Relaxed structures: GaAlAsP

A uniaxial stress strained GaAlAsP along [010]. Positive strain is tensile. Indices refer to the conventional cell of the ordered crystal (Pm). The atoms and the rest of the lattice relaxed, so that the only stress is the imposed one.

GaAlAsP (Pm), -1.5% uniaxial strain along [010], relaxed in PBEsol (VASP):
{"group": "Pm", "cell": {"a": 5.6, "b": 3.874, "c": 7.868, "beta": 90.01}, "sites": [["Al", "1a", 0.0086, 0, 0.625], ["Al", "1b", 0.4901, 0.5, 0.3745], ["As", "1a", 0.7503, 0, 0.8748], ["As", "1a", 0.7519, 0, 0.3746], ["Ga", "1a", 0.0071, 0, 0.124], ["Ga", "1b", 0.49, 0.5, 0.8765], ["P", "1b", 0.2498, 0.5, 0.1246], ["P", "1b", 0.2523, 0.5, 0.626]]}

GaAlAsP (Pm), -3% uniaxial strain along [010], relaxed in PBEsol (VASP):
{"group": "Pm", "cell": {"a": 5.637, "b": 3.815, "c": 7.872, "beta": 90.01}, "sites": [["Al", "1a", 0.0074, 0, 0.625], ["Al", "1b", 0.489, 0.5, 0.3745], ["As", "1a", 0.7513, 0, 0.8748], ["As", "1a", 0.7532, 0, 0.3745], ["Ga", "1a", 0.006, 0, 0.124], ["Ga", "1b", 0.4888, 0.5, 0.8766], ["P", "1b", 0.2507, 0.5, 0.1246], ["P", "1b", 0.2536, 0.5, 0.626]]}

GaAlAsP (Pm), -4.5% uniaxial strain along [010], relaxed in PBEsol (VASP):
{"group": "Pm", "cell": {"a": 5.673, "b": 3.756, "c": 7.876, "beta": 90.01}, "sites": [["Al", "1a", 0.0061, 0, 0.625], ["Al", "1b", 0.4879, 0.5, 0.3745], ["As", "1a", 0.7524, 0, 0.8748], ["As", "1a", 0.7546, 0, 0.3745], ["Ga", "1a", 0.0047, 0, 0.1239], ["Ga", "1b", 0.4876, 0.5, 0.8766], ["P", "1b", 0.2517, 0.5, 0.1246], ["P", "1b", 0.255, 0.5, 0.6261]]}

GaAlAsP (Pm), -4.5% uniaxial strain along [010], other dimensions held, relaxed in PBEsol (VASP):
{"group": "Pm", "cell": {"a": 5.561, "b": 3.756, "c": 7.865, "beta": 90.01}, "sites": [["Al", "1a", 0.006, 0, 0.625], ["Al", "1b", 0.4874, 0.5, 0.3745], ["As", "1a", 0.7526, 0, 0.8749], ["As", "1a", 0.7547, 0, 0.3743], ["Ga", "1a", 0.0048, 0, 0.1239], ["Ga", "1b", 0.4873, 0.5, 0.8767], ["P", "1b", 0.2519, 0.5, 0.1245], ["P", "1b", 0.2552, 0.5, 0.6263]]}
